Relaxed structures: SrSbP

Biaxial strain was applied to SrSbP in the (001) plane. Positive strain is tensile. Indices refer to the conventional cell of the ordered crystal (P4/nmm). The atoms and the rest of the lattice relaxed, so that the only stress is the imposed one.

SrSbP (P4/nmm), unstable to distortion according to a learned potential, relaxed in LDA (Quantum ESPRESSO):
{"group": "P4/nmm", "origin": 2, "cell": {"a": 4.347, "c": 8.637}, "sites": [["P", "2c", 0.25, 0.25, 0.3251], ["Sb", "2c", 0.25, 0.25, 0.0415], ["Sr", "2c", 0.25, 0.25, 0.6661]]}

SrSbP (P4/nmm), unstable to distortion according to a learned potential, relaxed in LAK (VASP):
{"group": "P4/nmm", "origin": 2, "cell": {"a": 4.494, "c": 8.93}, "sites": [["P", "2c", 0.25, 0.25, 0.3215], ["Sb", "2c", 0.25, 0.25, 0.0434], ["Sr", "2c", 0.25, 0.25, 0.663]]}

SrSbP (P4/nmm), unstable to distortion according to a learned potential, relaxed in PBE+D3 (CP2K):
{"group": "P4/nmm", "origin": 2, "cell": {"a": 4.44, "c": 8.863}, "sites": [["P", "2c", 0.25, 0.25, 0.3219], ["Sb", "2c", 0.25, 0.25, 0.0391], ["Sr", "2c", 0.25, 0.25, 0.6622]]}

SrSbP (P4/nmm), +0.8% biaxial strain in the (001) plane, relaxed in r2SCAN (VASP):
{"group": "P4/nmm", "origin": 2, "cell": {"a": 4.481, "c": 8.811}, "sites": [["P", "2c", 0.25, 0.25, 0.3218], ["Sb", "2c", 0.25, 0.25, 0.0424], ["Sr", "2c", 0.25, 0.25, 0.6663]]}

SrSbP (P4/nmm), +0.8% biaxial strain in the (001) plane, relaxed in PBEsol (VASP):
{"group": "P4/nmm", "origin": 2, "cell": {"a": 4.424, "c": 8.735}, "sites": [["P", "2c", 0.25, 0.25, 0.3241], ["Sb", "2c", 0.25, 0.25, 0.0419], ["Sr", "2c", 0.25, 0.25, 0.666]]}

SrSbP (P4/nmm), +0.8% biaxial strain in the (001) plane, relaxed in LAK (VASP):
{"group": "P4/nmm", "origin": 2, "cell": {"a": 4.53, "c": 8.914}, "sites": [["P", "2c", 0.25, 0.25, 0.3219], ["Sb", "2c", 0.25, 0.25, 0.0436], ["Sr", "2c", 0.25, 0.25, 0.6631]]}

SrSbP (P4/nmm), +0.8% biaxial strain in the (001) plane, relaxed in PBE+D3 (CP2K):
{"group": "P4/nmm", "origin": 2, "cell": {"a": 4.475, "c": 8.849}, "sites": [["P", "2c", 0.25, 0.25, 0.3222], ["Sb", "2c", 0.25, 0.25, 0.0392], ["Sr", "2c", 0.25, 0.25, 0.6623]]}

SrSbP (P4/nmm), +1.6% biaxial strain in the (001) plane, relaxed in r2SCAN (VASP):
{"group": "P4/nmm", "origin": 2, "cell": {"a": 4.517, "c": 8.798}, "sites": [["P", "2c", 0.25, 0.25, 0.3222], ["Sb", "2c", 0.25, 0.25, 0.0427], ["Sr", "2c", 0.25, 0.25, 0.6664]]}

SrSbP (P4/nmm), +1.6% biaxial strain in the (001) plane, relaxed in PBEsol (VASP):
{"group": "P4/nmm", "origin": 2, "cell": {"a": 4.46, "c": 8.723}, "sites": [["P", "2c", 0.25, 0.25, 0.3244], ["Sb", "2c", 0.25, 0.25, 0.042], ["Sr", "2c", 0.25, 0.25, 0.666]]}

SrSbP (P4/nmm), +1.6% biaxial strain in the (001) plane, relaxed in LAK (VASP):
{"group": "P4/nmm", "origin": 2, "cell": {"a": 4.566, "c": 8.899}, "sites": [["P", "2c", 0.25, 0.25, 0.3221], ["Sb", "2c", 0.25, 0.25, 0.0437], ["Sr", "2c", 0.25, 0.25, 0.663]]}

SrSbP (P4/nmm), +1.6% biaxial strain in the (001) plane, relaxed in PBE+D3 (CP2K):
{"group": "P4/nmm", "origin": 2, "cell": {"a": 4.51, "c": 8.835}, "sites": [["P", "2c", 0.25, 0.25, 0.3225], ["Sb", "2c", 0.25, 0.25, 0.0394], ["Sr", "2c", 0.25, 0.25, 0.6623]]}

SrSbP (P4/nmm), +2.4% biaxial strain in the (001) plane, relaxed in r2SCAN (VASP):
{"group": "P4/nmm", "origin": 2, "cell": {"a": 4.552, "c": 8.785}, "sites": [["P", "2c", 0.25, 0.25, 0.3226], ["Sb", "2c", 0.25, 0.25, 0.043], ["Sr", "2c", 0.25, 0.25, 0.6664]]}

SrSbP (P4/nmm), +2.4% biaxial strain in the (001) plane, relaxed in PBEsol (VASP):
{"group": "P4/nmm", "origin": 2, "cell": {"a": 4.495, "c": 8.711}, "sites": [["P", "2c", 0.25, 0.25, 0.3247], ["Sb", "2c", 0.25, 0.25, 0.0422], ["Sr", "2c", 0.25, 0.25, 0.666]]}

SrSbP (P4/nmm), +2.4% biaxial strain in the (001) plane, relaxed in LDA (Quantum ESPRESSO):
{"group": "P4/nmm", "origin": 2, "cell": {"a": 4.451, "c": 8.603}, "sites": [["P", "2c", 0.25, 0.25, 0.3258], ["Sb", "2c", 0.25, 0.25, 0.0419], ["Sr", "2c", 0.25, 0.25, 0.666]]}

SrSbP (P4/nmm), +2.4% biaxial strain in the (001) plane, relaxed in LAK (VASP):
{"group": "P4/nmm", "origin": 2, "cell": {"a": 4.602, "c": 8.884}, "sites": [["P", "2c", 0.25, 0.25, 0.3225], ["Sb", "2c", 0.25, 0.25, 0.0439], ["Sr", "2c", 0.25, 0.25, 0.6631]]}

SrSbP (P4/nmm), +2.4% biaxial strain in the (001) plane, relaxed in PBE+D3 (CP2K):
{"group": "P4/nmm", "origin": 2, "cell": {"a": 4.546, "c": 8.821}, "sites": [["P", "2c", 0.25, 0.25, 0.3229], ["Sb", "2c", 0.25, 0.25, 0.0396], ["Sr", "2c", 0.25, 0.25, 0.6624]]}

SrSbP (P4/nmm), +2.4% biaxial strain in the (001) plane, other dimensions held, relaxed in r2SCAN (VASP):
{"group": "P4/nmm", "origin": 2, "cell": {"a": 4.552, "c": 8.824}, "sites": [["P", "2c", 0.25, 0.25, 0.3222], ["Sb", "2c", 0.25, 0.25, 0.0432], ["Sr", "2c", 0.25, 0.25, 0.6667]]}

SrSbP (P4/nmm), +2.4% biaxial strain in the (001) plane, other dimensions held, relaxed in PBEsol (VASP):
{"group": "P4/nmm", "origin": 2, "cell": {"a": 4.495, "c": 8.747}, "sites": [["P", "2c", 0.25, 0.25, 0.3242], ["Sb", "2c", 0.25, 0.25, 0.0423], ["Sr", "2c", 0.25, 0.25, 0.6659]]}

SrSbP (P4/nmm), +2.4% biaxial strain in the (001) plane, other dimensions held, relaxed in LAK (VASP):
{"group": "P4/nmm", "origin": 2, "cell": {"a": 4.602, "c": 8.93}, "sites": [["P", "2c", 0.25, 0.25, 0.322], ["Sb", "2c", 0.25, 0.25, 0.0442], ["Sr", "2c", 0.25, 0.25, 0.663]]}

SrSbP (P4/nmm), +2.4% biaxial strain in the (001) plane, other dimensions held, relaxed in PBE+D3 (CP2K):
{"group": "P4/nmm", "origin": 2, "cell": {"a": 4.546, "c": 8.862}, "sites": [["P", "2c", 0.25, 0.25, 0.3224], ["Sb", "2c", 0.25, 0.25, 0.0398], ["Sr", "2c", 0.25, 0.25, 0.6624]]}
